Relaxed structures: ZrTa7C8

The amount of N in ZrTa7C8 was varied, by putting it in place of one C atom (site 1 of 4) in cells of 32 and 16 atoms. In each cell the atoms and the lattice relaxed.

ZrTa7C8 (P2/m), relaxed in PBEsol (VASP):
{"group": "P2/m", "cell": {"a": 5.471, "b": 3.161, "c": 10.477, "beta": 100.04}, "sites": [["C", "2m", 0.1247, 0, 0.8765], ["C", "2m", 0.3706, 0, 0.6307], ["C", "2n", 0.1181, 0.5, 0.3719], ["C", "2n", 0.374, 0.5, 0.1239], ["Ta", "1b", 0, 0.5, 0], ["Ta", "1c", 0, 0, 0.5], ["Ta", "1d", 0.5, 0, 0], ["Ta", "2m", 0.2492, 0, 0.2484], ["Ta", "2n", 0.2504, 0.5, 0.7533], ["Zr", "1h", 0.5, 0.5, 0.5]]}

N substituting for C (site 1 of 4) in ZrTa7C8 (P2/m), 6.25% N, relaxed in r2SCAN (VASP):
32
Lattice="-5.5072 3.1717 -0.0052 -5.5072 -3.1717 -0.0052 3.6812 0 10.3722" pbc="T T T"
C -3.672 -1.583 1.281
C -6.42 0 1.266
C -0.913 0 1.279
C -3.672 1.583 1.281
Ta -7.335 -1.584 2.562
Ta -10.092 0 2.564
Ta -4.557 0 2.602
Ta -7.335 1.584 2.562
C -8.227 0 3.822
C -2.729 0 3.837
C -5.538 -1.589 3.851
C -5.538 1.589 3.851
Ta -0.98 0 5.122
Zr -3.674 -1.59 5.188
Ta -6.426 0 5.178
Zr -3.674 1.59 5.188
C -1.794 -1.58 6.506
C -4.619 0 6.539
C -1.794 1.58 6.506
N 0.887 0 6.561
Ta -5.521 -1.561 7.814
Ta -8.164 0 7.824
Ta -2.738 0 7.787
Ta -5.521 1.561 7.814
C -3.656 -1.591 9.073
C -6.411 0 9.089
C -0.908 0 9.085
C -3.656 1.591 9.073
Ta -4.617 0 10.334
Ta -1.819 -1.592 10.356
Ta 0.931 0 10.361
Ta -1.819 1.592 10.356

N substituting for C (site 1 of 4) in ZrTa7C8 (P2/m), 6.25% N, relaxed in PBEsol (VASP):
32
Lattice="-5.4735 3.1542 -0.0029 -5.4735 -3.1542 -0.0029 3.6544 0 10.3087" pbc="T T T"
C -3.651 -1.575 1.275
C -6.381 0 1.263
C -0.908 0 1.273
C -3.651 1.575 1.275
Ta -7.292 -1.577 2.549
Ta -7.292 1.577 2.549
Ta -10.032 0 2.555
Ta -4.54 0 2.582
C -5.504 -1.58 3.832
C -8.178 0 3.804
C -2.713 0 3.817
C -5.504 1.58 3.832
Ta -0.96 0 5.105
Zr -3.652 -1.581 5.157
Ta -6.386 0 5.15
Zr -3.652 1.581 5.157
C -1.786 -1.573 6.468
C -4.591 0 6.499
N 0.88 0 6.517
C -1.786 1.573 6.468
Ta -2.726 0 7.739
Ta -5.483 -1.56 7.767
Ta -8.142 0 7.77
Ta -5.483 1.56 7.767
C -3.638 -1.581 9.021
C -6.378 0 9.032
C -0.907 0 9.031
C -3.638 1.581 9.021
Ta -1.815 -1.581 10.297
Ta -4.579 0 10.282
Ta 0.92 0 10.302
Ta -1.815 1.581 10.297

N substituting for C (site 1 of 4) in ZrTa7C8 (P2/m), 12.5% N, relaxed in r2SCAN (VASP):
16
Lattice="0 -3.168 0 -5.5024 0 -0.0122 1.8111 0 -10.3612" pbc="T T T"
C -1.856 -1.584 -9.085
C 0.901 0 -9.09
Ta -0.016 -1.584 -7.783
Ta -2.744 0 -7.77
C -3.718 -1.584 -6.517
C -0.918 0 -6.526
Zr -1.854 -1.584 -5.183
Ta 0.839 0 -5.239
C 0.032 -1.584 -3.866
N -2.795 0 -3.814
Ta -3.708 -1.584 -2.538
Ta -0.834 0 -2.545
C -1.829 -1.584 -1.305
C -4.576 0 -1.289
Ta -5.491 -1.584 -0.039
Ta -2.777 0 -0.038

N substituting for C (site 1 of 4) in ZrTa7C8 (P2/m), 12.5% N, relaxed in PBEsol (VASP):
16
Lattice="0 -3.1513 0 -5.4669 0 -0.0092 1.8049 0 -10.3003" pbc="T T T"
C -1.839 -1.576 -9.029
C 0.9 0 -9.035
Ta -0.014 -1.576 -7.739
Ta -2.73 0 -7.728
C -3.688 -1.576 -6.474
C -0.905 0 -6.485
Zr -1.836 -1.576 -5.151
Ta 0.852 0 -5.192
C 0.032 -1.576 -3.842
N -2.774 0 -3.793
Ta -3.676 -1.576 -2.529
Ta -0.847 0 -2.542
C -1.817 -1.576 -1.295
C -4.55 0 -1.281
Ta -5.457 -1.576 -0.031
Ta -2.75 0 -0.027
